Relaxed structures: CsMgI3

In CsMgI3, one I atom in 18 was replaced by S, Br or Te. All runs used one cell of 30 atoms, in which the atoms and the lattice relaxed.

S substituting for I in CsMgI3 (P63/mmc), 1 in 18, spin-polarized, relaxed in r2SCAN (VASP):
30
Lattice="8.3644 0 7.0226 -4.1507 7.121 6.9852 -4.1507 -7.121 6.9852" pbc="T T T"
Mg 0.027 -0.017 3.538
I -2.002 -1.234 5.279
I 2.055 -1.22 5.266
I 0.007 2.282 5.298
Mg -4.135 -7.11 6.993
Mg 0.024 -0.064 7.06
Cs -4.217 -2.359 8.736
S 0.026 -1.879 8.747
I 2.126 1.154 8.739
Cs 0.026 4.736 8.747
I -4.11 4.804 8.736
I -2.103 -5.902 8.753
Cs 4.27 -2.36 8.758
I -2.074 1.154 8.755
I 6.361 1.161 8.807
Mg 0.029 -0.064 10.434
Cs 0.015 -4.765 12.193
I -6.278 -1.164 12.209
I -2.002 -1.22 12.228
I 2.054 -1.234 12.215
I 0.045 2.282 12.197
I 4.208 -4.799 12.258
Cs 4.208 2.323 12.258
Cs -4.113 2.356 12.286
I 2.179 5.957 12.27
Mg 0.026 -0.017 13.956
I 0.011 -2.317 15.743
I -1.996 1.219 15.726
I 2.056 1.161 15.709
Mg 0.037 0.011 17.486

S substituting for I in CsMgI3 (P63/mmc), 1 in 18, spin-polarized, relaxed in PBEsol (VASP):
30
Lattice="8.2098 0 6.9632 -4.0371 6.9682 6.882 -4.0371 -6.9682 6.882" pbc="T T T"
Mg 0.041 -0.015 3.488
I -1.975 -1.221 5.202
I 2.07 -1.202 5.176
I 0.026 2.27 5.241
Mg -4.021 -6.96 6.887
Mg 0.048 -0.077 6.967
I -1.994 -5.757 8.618
Cs -4.071 -2.309 8.603
S 0.057 -1.869 8.636
I -2.039 1.14 8.65
I 2.152 1.14 8.623
Cs 0.057 4.627 8.636
I -3.986 4.652 8.606
Cs 4.184 -2.309 8.67
I 6.229 1.15 8.733
Mg 0.065 -0.077 10.305
Cs 0.05 -4.642 11.985
I -6.065 -1.155 12.015
I 0.087 2.27 12.032
I 4.161 -4.656 12.118
I -1.957 -1.202 12.097
I 2.088 -1.221 12.07
Cs 4.161 2.275 12.118
I 2.141 5.813 12.14
Cs -3.974 2.326 12.17
Mg 0.072 -0.015 13.784
I 0.062 -2.316 15.549
I -1.93 1.211 15.536
I 2.094 1.15 15.502
Mg 0.097 0.008 17.267

Br substituting for I in CsMgI3 (P63/mmc), 1 in 18, relaxed in r2SCAN (VASP):
30
Lattice="8.2932 0 7.0126 -4.1435 7.15 7.009 -4.1435 -7.15 7.009" pbc="T T T"
Mg 0.005 -0.004 3.53
I -2.011 -1.211 5.293
I 2.02 -1.207 5.289
I -0.004 2.303 5.282
Mg -4.138 -7.142 7.017
Mg 0 -0.051 7.057
I -2.107 -5.95 8.781
Cs -4.099 -2.368 8.77
Cs 4.104 -2.368 8.756
Br 0.003 -2.089 8.763
I -2.035 1.179 8.766
I 2.04 1.179 8.76
I 6.277 1.168 8.784
I -4.133 4.832 8.77
Cs 0.003 4.765 8.763
Mg 0.005 -0.051 10.469
I -2.015 -1.207 12.236
I 2.016 -1.211 12.233
I 0.009 2.303 12.243
Cs -0.007 -4.792 12.276
I 4.149 -4.822 12.269
I -6.264 -1.166 12.267
Cs -4.132 2.358 12.259
Cs 4.149 2.362 12.269
I 2.126 5.984 12.268
Mg 0 -0.004 13.995
I -0.005 -2.318 15.765
I -2.031 1.2 15.754
I 2.022 1.168 15.754
Mg -0.001 0.008 17.518

Br substituting for I in CsMgI3 (P63/mmc), 1 in 18, relaxed in PBEsol (VASP):
30
Lattice="8.1233 0 6.9174 -4.0635 7.0115 6.9195 -4.0635 -7.0115 6.9195" pbc="T T T"
Mg 0.005 -0.003 3.482
I -2.006 -1.2 5.215
I 2.009 -1.199 5.216
I -0.005 2.295 5.217
Mg -4.056 -7.002 6.927
Mg -0.003 -0.051 6.961
Cs 4.02 -2.322 8.64
Br -0.001 -2.092 8.649
I 2.026 1.171 8.647
Cs -0.001 4.667 8.649
I -2.038 -5.819 8.669
Cs -4.023 -2.322 8.657
I -2.028 1.171 8.65
I 6.116 1.165 8.664
I -4.055 4.702 8.655
Mg 0 -0.051 10.336
Cs -0.012 -4.703 12.125
I 4.06 -4.69 12.107
I -6.113 -1.159 12.11
I -2.012 -1.199 12.081
I 2.003 -1.2 12.082
Cs -4.055 2.308 12.092
I 0.002 2.295 12.08
Cs 4.06 2.317 12.107
I 2.046 5.853 12.107
Mg -0.008 -0.003 13.816
I -2.029 1.193 15.548
I -0.012 -2.309 15.562
I 2.005 1.165 15.551
Mg -0.01 0.01 17.29

Te substituting for I in CsMgI3 (P63/mmc), 1 in 18, spin-polarized, relaxed in r2SCAN (VASP):
30
Lattice="8.3592 0 7.0337 -4.1811 7.1432 7.0355 -4.1811 -7.1432 7.0355" pbc="T T T"
Mg 0.011 0.004 3.527
I -2.032 -1.189 5.247
I 2.052 -1.174 5.25
I -0.008 2.31 5.305
Mg -4.173 -7.123 7.033
Mg 0.005 -0.044 7.051
I -2.159 -5.93 8.797
Cs -4.325 -2.363 8.804
Cs 4.323 -2.363 8.784
Te -0.001 -2.321 8.794
I -2.068 1.133 8.791
I 2.065 1.133 8.797
I 6.337 1.174 8.799
I -4.147 4.827 8.779
Cs -0.001 4.758 8.794
Mg -0.008 -0.044 10.536
Cs -0.019 -4.753 12.281
I 4.178 -4.802 12.311
I -6.333 -1.153 12.307
I -2.055 -1.174 12.337
I 2.03 -1.189 12.34
I 0.005 2.31 12.282
Cs -4.164 2.39 12.342
Cs 4.178 2.355 12.311
I 2.149 5.99 12.316
Mg -0.014 0.004 14.06
I -0.037 -2.317 15.844
I -2.025 1.213 15.825
I 2.02 1.174 15.822
Mg -0.011 0.021 17.59

Te substituting for I in CsMgI3 (P63/mmc), 1 in 18, spin-polarized, relaxed in PBEsol (VASP):
30
Lattice="8.1941 0 6.9372 -4.0972 6.9822 6.9374 -4.0972 -6.9822 6.9374" pbc="T T T"
Mg 0.012 0.01 3.481
I -2.021 -1.187 5.17
I 2.048 -1.166 5.171
I -0.01 2.293 5.247
Mg -4.089 -6.954 6.934
Mg 0.008 -0.068 6.96
I -2.084 -5.755 8.677
Cs -4.239 -2.303 8.688
Te 0 -2.342 8.672
Cs 4.238 -2.303 8.656
I -2.061 1.11 8.668
I 2.06 1.11 8.676
I 6.182 1.171 8.682
Cs 0 4.637 8.672
I -4.049 4.684 8.654
Mg -0.008 -0.068 10.384
Cs -0.023 -4.634 12.082
I 4.097 -4.648 12.14
I -6.173 -1.14 12.134
I 0.01 2.293 12.096
Cs 4.097 2.3 12.14
I 2.075 5.843 12.147
I -2.048 -1.166 12.173
I 2.021 -1.187 12.173
Cs -4.075 2.348 12.199
Mg -0.012 0.01 13.862
I -0.048 -2.298 15.627
I -2.014 1.227 15.604
I 2.011 1.171 15.598
Mg -0.008 0.028 17.347
